Na8InAg3Pb4 (P-6m2)

This crystal was modelled from Na2MgPb (P63/mmc) by replacing 25% of the Mg by In in an ordered pattern, then replacing Mg by Ag.

Method
Structure relaxed by PBE in a DFT program. Relaxed separately: the machine-learned potential SevenNet-0.

Computing times, on virtual CPUs of a shared Intel Xeon (Granite Rapids) server
Method | k-points | One run
PBE | 8×8×2 | 80 s on 1 CPU
SevenNet-0 | n/a | under 1 s on 1 CPU
One run is the wall time to compute the 16-atom cell from scratch, at fixed geometry with those k-points, plus any analysis of its bands, orbitals and charges, which differs between methods.

A machine-learned potential finds that this structure, once disturbed, distorts and gains at least 7 meV per atom. The density of states is a broadened average over interpolated bands, and can be 20% or more from the value at the Fermi level itself.

Structure
The crystal is hexagonal (P-6m2). Its primitive cell in POSCAR format:
Na8InAg3Pb4
1.0
5.0836 0 0
-2.5418 4.4025 0
0 0 20.9404
Na In Ag Pb
8 1 3 4
Direct
0.6667 0.3333 0.2005
0.6667 0.3333 0.7094
0.3333 0.6667 0.2808
0.3333 0.6667 0.7941
0.3333 0.6667 0.4692
0.3333 0.6667 0.9559
0.6667 0.3333 0.0406
0.6667 0.3333 0.5495
0 0 0.375
0 0 0.875
0 0 0.1314
0 0 0.6186
0.6667 0.3333 0.375
0.6667 0.3333 0.875
0.3333 0.6667 0.1219
0.3333 0.6667 0.6281

Stability
At 0 K, SevenNet-0 finds it unstable, with imaginary vibration at the zone centre (down to 39i cm⁻¹).

Properties
Property | PBE | SevenNet-0
Formation energy (eV/atom) | −0.090 | −0.118
Volume per atom (Å³) | 29.29 | 28.90
Bulk modulus (GPa) | n/a | 22
Density of states within 0.4 eV of E_F (states/eV per atom) | 0.41 | n/a

It has no band gap in PBE.